Co2AgP2O8 (P21/c)

The starting structure is that of CuNi2P2O8 (P21/c), with Ni replaced by Co, and Cu replaced by Ag.

Method
VASP relaxed the atoms and the lattice in PBE+U, with PBE PAW potentials (O, P, Co, Ag), a 520 eV cutoff, Gaussian smearing of 0.05 eV, U = 3.32 eV on Co d and 6×2×4 k-points along the computed cell's own vectors. r2SCAN was run once at that geometry, with no U, from the same starting spins. The spins are collinear and spin–orbit coupling is left out, so no moment has an orbital part. An atom's moment is the part within a sphere round it, so the atoms' moments needn't add up to the cell's. In a test, such moments on V to Ni lay typically 0.2 to 0.4 μB from measured ordered moments. In a test, a search of spin orders like the one below ended with antiparallel spins for three in four known antiferromagnets, and with parallel ones for seven in eight ferromagnets.

Computing times, on virtual CPUs of a shared server
Method | k-points | Work | Runs | Total CPU time
PBE+U (VASP) | 6×2×4 | 1 cell of 26 atoms, relaxed | 19 | 60 h
r2SCAN (VASP) | 6×2×4 | 1 cell of 26 atoms, fixed geometry | 1 | 12 h
A total includes any relaxation, mostly from another method's geometry, and further runs for band edges, spin states, other properties or references, whose cells and meshes can differ.

The PBE+U formation energy is against the pure elements, each relaxed by the same method but with no U on Co. It includes the fitted corrections of Wang et al. (2021) that the Materials Project uses: −0.687 eV for each O and −1.638 eV for each Co. In a test on known compounds, such values lay typically 0.05 eV per atom from measured enthalpies, and over 0.18 in one case of ten. It doesn't show whether the crystal is stable against other compounds.

Structure
The crystal is monoclinic (P21/c). Its 26-atom cell in POSCAR format:
Co2AgP2O8
1.0
5.0243 0 0.0845
0 9.8494 0
-4.8523 0 6.4242
O P Co Ag
16 4 4 2
Direct
0.4057 0.8837 0.0452
0.5943 0.3837 0.4548
0.5943 0.1163 0.9548
0.4057 0.6163 0.5452
0.1875 0.677 0.8145
0.8125 0.177 0.6855
0.8125 0.323 0.1855
0.1875 0.823 0.3145
0.109 0.916 0.6611
0.891 0.416 0.8389
0.3234 0.3058 0.6226
0.6766 0.8058 0.8774
0.6766 0.6942 0.3774
0.3234 0.1942 0.1226
0.109 0.584 0.1611
0.891 0.084 0.3389
0.3397 0.8179 0.8459
0.6603 0.3179 0.6541
0.6603 0.1821 0.1541
0.3397 0.6821 0.3459
0.8304 0.623 0.8432
0.1696 0.123 0.6568
0.1696 0.377 0.1568
0.8304 0.877 0.3432
0 0 0
0 0.5 0.5

Spin moments in μB, in the same order of atoms:
PBE+U: 0.06 −0.06 0.06 −0.06 0.05 −0.05 0.05 −0.05 −0.04 0.04 −0.11 0.11 −0.11 0.11 0.04 −0.04 0.00 0.00 0.00 0.00 2.76 −2.76 2.76 −2.76 0.37 −0.37
r2SCAN: 0.02 −0.02 0.02 −0.02 0.07 −0.07 0.07 −0.07 −0.08 0.08 −0.12 0.12 −0.12 0.12 0.08 −0.08 0.00 0.00 0.00 0.00 2.78 −2.78 2.78 −2.78 0.34 −0.34

Results
Net spin moment of the 26-atom cell: PBE+U gives 0.00 μB, r2SCAN gives 0.00 μB
Formation energy: PBE+U gives −1.997 eV/atom
Volume: PBE+U gives 12.38 Å³ per atom

In PBE+U the state given has antiparallel spins that cancel, and a gap at the computed k-points. Its spins started with sizes of 0.6 μB on Co. The crystal was first relaxed from a start with parallel spins, and two other patterns of signs were then tried at that geometry. The lower lay 31 meV per atom of Co below the first state, so it was relaxed in its turn and is the one given. The first had parallel spins, with a net moment of 13.64 μB for this cell. An order that wasn't tried may lie lower. The relaxation kept the symmetry of the atoms and their starting spins. Any distortions of under 0.02 Å were then averaged out.